Crystal record: ScGaTe3 (Cmc21)

This crystal was derived from ScInTe3 (Cmc21) by replacing In by Ga.

We optimised the atoms and lattice with plane-wave r2SCAN+D3(BJ) in our DFT code, keeping the symmetry. We then ran LDA (VASP) on the result. For comparison we relaxed it with the hybrid HSE06+D3(BJ) (our DFT code) and rVV10 (our DFT code).

Computing times, on virtual CPUs of a shared AMD EPYC server
Method | k-points | One run
r2SCAN+D3(BJ) (our DFT code) | 7×5×7 | 4.3 min on 1 CPU
rVV10 (our DFT code) | 7×5×7 | 1.7 min on 1 CPU
LDA (VASP) | 7×5×7 | not given
HSE06+D3(BJ) (our DFT code) | 7×5×7 | 93 s on 12 CPUs
One run is the wall time to compute the 10-atom cell from scratch, at fixed geometry with those k-points, plus any analysis of its bands, orbitals and charges, which differs between methods.

Spin-orbit coupling is left out of the properties listed below, though the crystal holds Te. HSE06+D3(BJ) (our DFT code): In tests on layered crystals, this functional made a layer's own lattice about 1% too small, and put the layers about 3% too close.

Orthorhombic, Cmc21 (No. 36), with a = 4.138 Å, b = 21.884 Å, c = 6.864 Å
Sc 4a (0, 0.1664, 0.997)
Ga 4a (0, 0.6184, 0.411)
Te 4a (0, 0.0599, 0.259), 4a (0, 0.7265, 0.236), 4a (0, 0.3955, 0.284)

Sc has 6 Te at 2.87 to 2.95 Å; Ga has 4 Te at 2.58 to 2.65 Å.

Property | r2SCAN+D3(BJ) | HSE06+D3(BJ) | rVV10 | LDA
Band gap (eV) | 0.53 | 0.81 | 0.18 | 0.12
Formation energy (eV/atom) | −0.912 | −0.909 | −0.729 | n/a
Volume per atom (Å³) | 31.08 | 29.16 | 31.98 | n/a
Harmonic-mean electron mass (m_e) | 0.336 | 0.316 | n/a | n/a
Harmonic-mean hole mass (m_e) | 0.31 | 0.27 | n/a | n/a
Highest TO phonon at Γ (cm⁻¹) | 249 | n/a | 230 | n/a

In r2SCAN+D3(BJ) the gap is direct; the valence edge is mainly Te p; the conduction edge is mainly Sc d, Ga s and Te p. r2SCAN+rVV10 in our DFT code has no result, as its electronic state failed the program's own checks.

At 0 K, r2SCAN+D3(BJ) finds no imaginary vibration at the zone centre.